Relaxed structures: WAs2

One point defect at a time was put into WAs2: W interstitial; Au interstitial. The perfect cell has 36 atoms. Its lattice was held, and the atoms relaxed.

A neutral W interstitial in WAs2 (C2/m), 36-atom cell, relaxed in r2SCAN:
37
Lattice="0.749 5.0236 6.7169 0.749 -5.0236 6.7169 9.0752 0 0.003" pbc="T T T"
As 3.224 -0.042 0.753
W 0.672 -0.171 1.38
W 7.705 1.675 2.689
As 1.378 1.675 3.044
As 1.516 -1.743 3.168
As 5.879 0.024 3.152
As 3.856 -1.71 3.61
As 8.418 -0.324 3.606
As 3.802 1.675 3.592
W 9.187 1.675 5.34
W 4.638 -3.349 5.401
W 9.236 -1.683 5.405
W 4.609 -0.004 5.389
W 4.609 3.353 5.389
As 2.016 0.022 5.968
As 6.517 1.675 5.967
As 2.016 3.327 5.968
As 2.058 -3.349 6.113
As 6.539 -1.643 6.056
As 8.477 -3.349 7.1
As 8.527 0.056 7.417
As 3.996 1.675 7.449
As 8.527 3.293 7.417
As 3.973 -1.633 7.47
W 5.802 -3.349 7.997
W 1.42 -1.504 8.097
W 5.892 0.021 8.08
W 1.38 1.675 8.086
W 5.892 3.328 8.08
As 6.628 -1.699 9.869
As 2.265 0.069 9.885
As 6.748 1.675 9.89
As 9.167 -1.351 10.323
As 4.604 0.036 10.327
As 9.151 1.675 10.303
W 9.985 0.009 12.122
As 7.288 -0.031 12.773

A neutral W interstitial in WAs2 (C2/m), 36-atom cell, relaxed in PBEsol:
37
Lattice="0.7708 4.9521 6.6953 0.7708 -4.9521 6.6953 9.0593 0 0.0343" pbc="T T T"
As 3.212 -0.029 0.777
W 0.659 -0.128 1.369
W 7.709 1.651 2.744
As 1.523 -1.714 3.149
As 1.381 1.651 3.067
As 5.876 0.009 3.165
As 3.86 -1.689 3.606
As 8.397 -0.369 3.628
As 3.803 1.651 3.598
W 4.658 -3.301 5.399
W 9.262 -1.672 5.438
W 4.618 -0.011 5.395
W 9.179 1.651 5.353
W 4.618 3.312 5.395
As 2.047 0.025 5.942
As 6.542 1.651 5.929
As 2.047 3.277 5.942
As 6.566 -1.62 6.038
As 2.107 -3.301 6.064
As 8.461 -3.301 7.126
As 8.523 0.046 7.429
As 8.523 3.256 7.429
As 3.982 -1.622 7.472
As 4.001 1.651 7.452
W 5.838 -3.301 7.996
W 1.404 1.651 8.044
W 1.43 -1.523 8.064
W 5.908 0.02 8.06
W 5.908 3.281 8.06
As 2.294 0.063 9.844
As 6.647 -1.66 9.86
As 6.773 1.651 9.864
As 9.168 -1.282 10.324
As 4.631 0.038 10.302
As 9.175 1.651 10.285
W 10.033 0.021 12.133
As 7.336 -0.031 12.733

A neutral Au interstitial in WAs2 (C2/m), 36-atom cell, relaxed in r2SCAN:
37
Lattice="0.749 5.0236 6.7169 0.749 -5.0236 6.7169 9.0752 0 0.003" pbc="T T T"
As 3.224 -0.039 0.746
W 0.642 -0.1 1.398
Au 7.485 1.675 2.539
As 1.509 -1.723 3.149
As 1.436 1.675 3.131
As 5.914 -0.156 3.207
As 3.84 -1.717 3.606
As 8.417 -0.248 3.63
As 3.807 1.675 3.566
W 4.665 -3.349 5.378
W 9.286 -1.643 5.406
W 4.612 0.019 5.368
W 9.218 1.675 5.39
W 4.612 3.33 5.368
As 2.047 0.019 5.991
As 6.538 1.675 5.997
As 2.047 3.33 5.991
As 2.083 -3.349 6.127
As 6.516 -1.642 6.053
As 8.42 -3.349 6.943
As 8.538 0.026 7.446
As 3.991 1.675 7.449
As 8.538 3.323 7.446
As 3.973 -1.636 7.463
W 5.766 -3.349 8.016
W 1.391 -1.574 8.115
W 5.901 0.037 8.064
W 1.369 1.675 8.082
W 5.901 3.312 8.064
As 6.663 -1.518 9.924
As 2.258 0.049 9.866
As 6.77 1.675 9.886
As 9.166 -1.427 10.347
As 4.589 0.042 10.323
As 9.168 1.675 10.309
W 10.035 -0.032 12.123
As 7.265 -0.033 12.77

A neutral Au interstitial in WAs2 (C2/m), 36-atom cell, relaxed in PBEsol:
37
Lattice="0.7708 4.9521 6.6953 0.7708 -4.9521 6.6953 9.0593 0 0.0343" pbc="T T T"
As 3.212 -0.034 0.77
W 0.639 -0.092 1.388
Au 7.507 1.651 2.573
As 1.518 -1.704 3.137
As 1.44 1.651 3.126
As 5.908 -0.156 3.212
As 3.845 -1.695 3.609
As 3.815 1.651 3.568
As 8.412 -0.276 3.652
W 4.679 -3.301 5.384
W 9.302 -1.631 5.429
W 4.621 0.018 5.373
W 9.207 1.651 5.398
W 4.621 3.283 5.373
As 6.541 -1.61 6.031
As 2.076 0.021 5.967
As 6.562 1.651 5.98
As 2.076 3.28 5.967
As 2.122 -3.301 6.096
As 8.402 -3.301 6.959
As 3.992 1.651 7.45
As 3.983 -1.617 7.466
As 8.529 0.024 7.458
As 8.529 3.277 7.458
W 5.806 -3.301 8.014
W 5.916 0.037 8.047
W 1.387 1.651 8.046
W 5.916 3.265 8.047
W 1.41 -1.559 8.084
As 2.289 0.053 9.832
As 6.679 -1.495 9.908
As 6.789 1.651 9.866
As 9.183 -1.375 10.347
As 4.615 0.044 10.304
As 9.186 1.651 10.304
W 10.073 -0.02 12.125
As 7.312 -0.04 12.727
